Ru4HfSi3 (Im-3m)

Ru4HfSi3 was derived from RuSi (Pm-3m) by replacing 25% of the Si by Hf in an ordered pattern.

How was it computed?
r2SCAN: meta-GGA DFT (VASP), gave the structure
PET-OMAD-S: machine-learned potential, relaxed for itself

Computing times, on virtual CPUs of a shared AMD EPYC server
Method | k-points | One run
r2SCAN (VASP) | 8×8×8 | 3.1 min on 1 CPU
HSE06 (VASP) | 8×8×8 | 47 min on 16 CPUs
PET-OMAD-S | n/a | under 1 s on 1 CPU
One run is the wall time to compute the 8-atom cell from scratch, at fixed geometry with those k-points, plus any analysis of its bands, orbitals and charges, which differs between methods. HSE06 (VASP) takes its exact exchange from every second k-point along each axis.

The thermal expansion is from quasi-harmonic theory to first order, for the perfect crystal. Against 74 measured crystals, r2SCAN's mean coefficient was typically 10% off, and one time in ten 30% or more. PBEsol's was no worse, at 9% and 21%. The phonons were computed in supercells, with k-meshes of their own. The learned potential's expansion is only a rough guide: typically 10% off PBEsol's, and at times a third or more. The heat capacity is that of harmonic phonons and any free electrons at the static lattice, with the work of expansion. Against 65 measured crystals, the heat capacity in r2SCAN or PBEsol was typically 1.5% off, and one time in ten 5% or more.

Where are the atoms?
The crystal is cubic, Im-3m (No. 229), with a = 5.987 Å. Its sites are Hf 2a (0, 0, 0); Si 6b (0, 0, 1/2); Ru 8c (1/4, 1/4, 1/4).

What does the calculation predict?
Method | Formation energy (eV/atom) | Volume per atom (Å³) | Mean linear thermal expansion coefficient at 300 K (10⁻⁶/K) | Heat capacity at constant pressure at 300 K (J/(K·mol of atoms))
r2SCAN | −0.697 | 13.41 | 9.71 | 23.1
PET-OMAD-S | −0.749 | 13.32 | 8.12 | 22.9

It has no band gap in r2SCAN.

What is known of its stability?
At 0 K, r2SCAN finds no imaginary vibration at the zone centre. Its r2SCAN energy of mixing from RuSi and RuHf in the Pm-3m structure is +11 meV/atom.